Relaxed structures: Ti3VC2P2

The Ti and V atoms of Ti3VC2P2 were arranged in different patterns on the sites that they share. All patterns used one cell of 16 atoms with 8 of these sites, and the atoms and the lattice relaxed.

Ti3VC2P2 (P3m1), relaxed in PBEsol:
{"group": "P3m1", "cell": {"a": 3.109, "c": 11.303}, "sites": [["C", "1c", "2/3", "1/3", 0.4058], ["C", "1c", "2/3", "1/3", 0.8983], ["P", "1a", 0, 0, 0.6625], ["P", "1b", "1/3", "2/3", 0.1515], ["Ti", "1a", 0, 0, 0.3031], ["Ti", "1a", 0, 0, 0.9994], ["Ti", "1b", "1/3", "2/3", 0.5086], ["V", "1b", "1/3", "2/3", 0.804]]}

Ti3VC2P2 (P-6m2), P-6m2 order with 20% unlike pairs, relaxed in PBEsol:
{"group": "P-6m2", "cell": {"a": 3.109, "c": 22.599}, "sites": [["C", "2h", "1/3", "2/3", 0.1272], ["C", "2h", "1/3", "2/3", 0.3735], ["P", "1a", 0, 0, 0], ["P", "1b", 0, 0, 0.5], ["P", "2i", "2/3", "1/3", 0.2557], ["Ti", "2g", 0, 0, 0.1788], ["Ti", "2i", "2/3", "1/3", 0.0761], ["Ti", "2i", "2/3", "1/3", 0.4242], ["V", "2g", 0, 0, 0.3264]]}

Ti3VC2P2 (P-3m1), relaxed in PBEsol:
{"group": "P-3m1", "cell": {"a": 3.109, "c": 22.609}, "sites": [["C", "1a", 0, 0, 0], ["C", "1b", 0, 0, 0.5], ["C", "2c", 0, 0, 0.2458], ["P", "2d", "1/3", "2/3", 0.3727], ["P", "2d", "1/3", "2/3", 0.8718], ["Ti", "2d", "1/3", "2/3", 0.0511], ["Ti", "2d", "1/3", "2/3", 0.5516], ["Ti", "2d", "1/3", "2/3", 0.7038], ["V", "2d", "1/3", "2/3", 0.1987]]}

Ti3VC2P2 (P-6m2), P-6m2 order with 15% unlike pairs, relaxed in r2SCAN:
{"group": "P-6m2", "cell": {"a": 3.16, "c": 22.507}, "sites": [["C", "2h", "1/3", "2/3", 0.1275], ["C", "2h", "1/3", "2/3", 0.3814], ["P", "1e", "2/3", "1/3", 0], ["P", "1f", "2/3", "1/3", 0.5], ["P", "2g", 0, 0, 0.255], ["Ti", "2g", 0, 0, 0.0756], ["Ti", "2i", "2/3", "1/3", 0.1795], ["Ti", "2i", "2/3", "1/3", 0.3308], ["V", "2g", 0, 0, 0.4292]]}

Ti3VC2P2 (P-6m2), P-6m2 order with 15% unlike pairs, relaxed in PBEsol:
{"group": "P-6m2", "cell": {"a": 3.112, "c": 22.566}, "sites": [["C", "2h", "1/3", "2/3", 0.1279], ["C", "2h", "1/3", "2/3", 0.3818], ["P", "1e", "2/3", "1/3", 0], ["P", "1f", "2/3", "1/3", 0.5], ["P", "2g", 0, 0, 0.2553], ["Ti", "2g", 0, 0, 0.0765], ["Ti", "2i", "2/3", "1/3", 0.1795], ["Ti", "2i", "2/3", "1/3", 0.3314], ["V", "2g", 0, 0, 0.4291]]}
